Relaxed structures: NbW2S4Te2

One point defect at a time was put into NbW2S4Te2: W-on-Te antisite (site 1 of 2); Te vacancy (site 2 of 2). The perfect cell has 36 atoms. Its lattice was held, and the atoms relaxed.

NbW2S4Te2 (P1), relaxed in r2SCAN+rVV10:
36
Lattice="-5.0328 1.6798 -7.078 -8.0884 -5.0393 -0.1978 -3.0556 6.719 6.8802" pbc="T T T"
Nb -13.102 -3.36 -7.252
Te -9.378 0 -5.2
W -11.499 -1.679 -5.016
Te -12.355 0 -3.072
Te -4.267 1.68 -2.875
S -7.945 -1.68 -2.648
S -7.945 1.679 -2.648
S -7.945 5.039 -2.648
W -9.69 -3.36 -2.492
W -9.69 0 -2.492
W -9.69 3.359 -2.492
S -10.425 -1.68 -0.903
S -10.425 1.679 -0.903
S -10.425 5.039 -0.903
S -2.337 0 -0.705
S -14.365 1.68 -0.531
S -6.277 -3.36 -0.333
S -6.277 0 -0.333
S -6.277 3.359 -0.333
Nb -8.069 -1.68 -0.174
Nb -8.069 1.679 -0.174
Nb -8.069 5.039 -0.174
S -8.804 -3.36 1.475
S -8.804 0 1.475
S -8.804 3.359 1.475
S -8.804 6.719 1.475
Te -12.433 3.36 1.68
Te -4.345 1.68 1.878
Te -4.345 5.04 1.878
W -6.466 0.001 2.062
W -6.466 3.36 2.062
W -6.466 6.72 2.062
Te -7.322 1.68 4.006
Te -7.322 5.04 4.006
S -11.001 1.679 4.232
W -4.658 5.039 4.586

NbW2S4Te2 (P1), relaxed in rVV10:
36
Lattice="-5.0911 1.7032 -7.1736 -8.1285 -5.1095 -0.2386 -3.0374 6.8127 6.9351" pbc="T T T"
Nb -13.203 -3.407 -7.389
Te -9.419 0 -5.312
W -11.58 -1.703 -5.123
Te -12.455 0 -3.148
Te -4.327 1.703 -2.909
S -7.976 -1.703 -2.72
S -7.976 1.703 -2.72
S -7.976 5.109 -2.72
W -9.746 -3.406 -2.561
W -9.746 0 -2.561
W -9.746 3.407 -2.561
S -10.496 -1.703 -0.952
S -10.496 1.703 -0.952
S -10.496 5.109 -0.952
S -2.368 0 -0.714
S -14.425 1.703 -0.615
S -6.297 -3.407 -0.377
S -6.297 0 -0.377
S -6.297 3.406 -0.377
Nb -8.112 -1.703 -0.215
Nb -8.112 1.703 -0.215
Nb -8.112 5.109 -0.215
S -8.857 -3.407 1.453
S -8.857 0 1.453
S -8.857 3.406 1.453
S -8.857 6.812 1.453
Te -12.457 3.407 1.624
Te -4.328 1.703 1.862
Te -4.328 5.11 1.862
W -6.489 0 2.05
W -6.489 3.407 2.05
W -6.489 6.813 2.05
Te -7.364 1.703 4.026
Te -7.364 5.11 4.026
S -11.014 1.703 4.215
W -4.655 5.11 4.613

A neutral W-on-Te antisite (site 1 of 2) in NbW2S4Te2 (P1), 36-atom cell, relaxed in r2SCAN+rVV10:
36
Lattice="-5.0328 1.6798 -7.078 -8.0884 -5.0393 -0.1978 -3.0556 6.719 6.8802" pbc="T T T"
Te -9.323 -0.167 -5.195
W -11.516 -1.803 -4.98
Te -12.32 0.004 -3.079
Te -4.426 1.683 -2.776
S -7.976 -1.72 -2.658
S -7.916 1.673 -2.675
S -7.914 5.058 -2.668
W -9.797 -3.359 -2.467
W -9.673 0.014 -2.486
W -9.641 3.361 -2.535
S -10.445 -1.612 -0.874
S -10.387 1.725 -0.913
S -10.405 4.991 -0.916
S -2.4 -0.066 -0.694
S -14.362 1.76 -0.511
S -6.255 -0.054 -0.366
S -6.261 3.394 -0.359
S -6.282 -3.419 -0.313
Nb -8.071 -1.706 -0.179
Nb -8.022 1.671 -0.209
Nb -8.05 5.065 -0.201
Nb -0.04 0.005 0.011
S -8.776 3.368 1.439
S -8.854 -3.375 1.478
S -8.747 -0.008 1.463
S -8.835 6.732 1.472
Te -4.318 1.682 1.831
W -12.559 3.374 1.938
Te -4.297 5.196 1.882
W -6.404 -0.055 2.023
W -6.418 3.41 2.024
W -6.471 6.849 2.098
Te -7.267 1.675 3.93
Te -7.305 5.037 3.987
S -11.048 1.708 4.221
W -4.661 5.021 4.585

A neutral W-on-Te antisite (site 1 of 2) in NbW2S4Te2 (P1), 36-atom cell, relaxed in rVV10:
36
Lattice="-5.0911 1.7032 -7.1736 -8.1285 -5.1095 -0.2386 -3.0374 6.8127 6.9351" pbc="T T T"
Te -9.366 -0.151 -5.303
W -11.583 -1.828 -5.096
Te -12.421 -0.002 -3.156
Te -4.476 1.706 -2.819
S -8.001 -1.733 -2.727
S -7.955 1.7 -2.739
S -7.949 5.126 -2.737
W -9.839 -3.404 -2.557
W -9.733 0.016 -2.55
W -9.705 3.41 -2.596
S -10.466 1.749 -0.954
S -10.479 5.066 -0.96
S -10.512 -1.644 -0.929
S -2.419 -0.057 -0.71
S -14.419 1.772 -0.602
S -6.296 -3.458 -0.366
S -6.278 -0.047 -0.402
S -6.286 3.436 -0.395
Nb -8.112 -1.727 -0.219
Nb -8.075 1.696 -0.243
Nb -8.095 5.132 -0.238
Nb -0.031 0.006 0.008
S -8.807 -0.011 1.445
S -8.843 3.416 1.422
S -8.882 6.829 1.447
S -0.771 1.685 1.69
Te -4.306 1.706 1.824
W -12.587 3.416 1.859
Te -4.281 5.249 1.864
W -6.434 -0.05 2.017
W -6.45 3.451 2.019
W -6.482 6.94 2.079
Te -7.319 1.697 3.961
Te -7.346 5.111 4.008
S -11.053 1.725 4.201
W -4.658 5.091 4.612

A neutral Te vacancy (site 2 of 2) in NbW2S4Te2 (P1), 36-atom cell, relaxed in r2SCAN+rVV10:
35
Lattice="-5.0328 1.6798 -7.078 -8.0884 -5.0393 -0.1978 -3.0556 6.719 6.8802" pbc="T T T"
S -13.744 -1.759 -5.563
S -5.658 0.089 -5.348
Te -9.421 -0.012 -5.207
W -11.392 -1.884 -4.978
Te -12.349 -0.184 -3.095
W -9.74 -3.364 -2.684
S -7.945 -1.726 -2.653
S -7.969 1.666 -2.626
S -7.96 5.046 -2.636
W -9.698 -0.054 -2.5
W -9.721 3.354 -2.465
S -10.459 -1.784 -0.994
S -10.456 1.633 -0.911
S -10.439 5.094 -0.905
S -2.348 0.095 -0.792
S -14.334 1.674 -0.491
Nb -16.135 3.351 -0.399
S -6.259 -3.348 -0.299
S -6.312 -0.003 -0.294
S -6.314 3.361 -0.292
Nb -8.097 -1.684 -0.16
Nb -8.119 1.669 -0.151
Nb -8.103 5.064 -0.17
S -8.844 -0.028 1.492
Te -12.227 3.363 1.544
S -8.823 3.387 1.492
Te -4.373 1.672 1.915
Te -4.401 5.056 1.874
W -6.512 -0.001 2.104
W -6.508 3.341 2.102
W -6.366 6.945 2.108
Te -7.296 5.213 3.981
Te -7.355 1.675 4.06
S -10.983 1.733 4.191
W -4.642 5.101 4.581

A neutral Te vacancy (site 2 of 2) in NbW2S4Te2 (P1), 36-atom cell, relaxed in rVV10:
35
Lattice="-5.0911 1.7032 -7.1736 -8.1285 -5.1095 -0.2386 -3.0374 6.8127 6.9351" pbc="T T T"
S -13.862 -1.778 -5.672
S -5.736 0.085 -5.423
Te -9.469 -0.015 -5.314
W -11.48 -1.923 -5.073
Te -12.45 -0.187 -3.169
W -9.802 -3.41 -2.751
S -7.978 -1.754 -2.724
S -7.995 1.686 -2.703
S -7.991 5.122 -2.711
W -9.752 -0.058 -2.566
W -9.769 3.402 -2.538
S -10.536 -1.808 -1.04
S -10.519 1.657 -0.964
S -10.507 5.165 -0.959
S -2.387 0.095 -0.798
S -14.403 1.704 -0.572
Nb -16.224 3.403 -0.475
S -6.286 -3.397 -0.335
S -6.327 -0.01 -0.341
S -6.326 3.409 -0.34
Nb -8.143 -1.71 -0.201
Nb -8.153 1.69 -0.199
Nb -8.141 5.133 -0.212
S -8.896 -0.027 1.466
Te -12.248 3.409 1.489
S -8.87 3.431 1.465
Te -4.348 1.695 1.893
Te -4.389 5.13 1.86
W -6.533 0.004 2.089
W -6.527 3.384 2.088
W -6.396 7.052 2.103
Te -7.343 5.289 3.999
Te -7.393 1.7 4.082
S -11.001 1.758 4.18
W -4.644 5.174 4.608
